Crystal record: CdZn11 (Pmm2)

The starting structure is that of Zn (P6_3/mmc), with 1/12 of the Zn replaced by Cd in one ordered arrangement.

Method
We optimised the atoms and lattice with plane-wave PBE in VASP, keeping the symmetry. For comparison we relaxed it with the machine-learned potential SevenNet-0.

Computing times, on virtual CPUs of a shared server
Method | k-points | One run
PBE (VASP) | 11×2×6 | 5.8 min on 2 CPUs
SevenNet-0 | n/a | under 1 s on 1 CPU
One run is the wall time to compute the 12-atom cell from scratch, at fixed geometry with those k-points, plus any analysis of its bands, orbitals and charges, which differs between methods.

The density of states is a broadened average over interpolated bands, and can be 20% or more from the value at the Fermi level itself. The k-mesh alone can make changes of about 3% in the density of states, so its trend here is hardly resolved.

Structure
{"space_group": "Pmm2 (No. 25)", "abc_angstrom": [2.794, 13.903, 4.838], "angles": [90, 90, 90], "sites": [["Zn", "1c", 0.5, 0, 0.6683], ["Zn", "2g", 0, 0.1761, 0.8278], ["Zn", "2h", 0.5, 0.3404, 0.6678], ["Zn", "1b", 0, 0.5, 0.8326], ["Zn", "2h", 0.5, 0.18, 0.3382], ["Zn", "2g", 0, 0.3391, 0.1646], ["Zn", "1d", 0.5, 0.5, 0.3336], ["Cd", "1a", 0, 0, 0.1689]]}

Stability
At 0 K, SevenNet-0 finds no imaginary vibration in a supercell of 48 atoms. In PBE it is unstable against its elements.

Properties
Method | Formation energy (eV/atom) | Volume per atom (Å³) | Bulk modulus (GPa) | Density of states within 0.4 eV of E_F (states/eV per atom)
PBE | 0.039 | 15.66 | n/a | 0.25
SevenNet-0 | 0.023 | 15.83 | 66 | n/a

It has no band gap in PBE, and the states at the Fermi level are mainly Zn s and Zn p. With 14×3×8 k-points in place of 11×2×6, PBE gives a density of states within 0.4 eV of E_F of 0.29 states/eV per atom.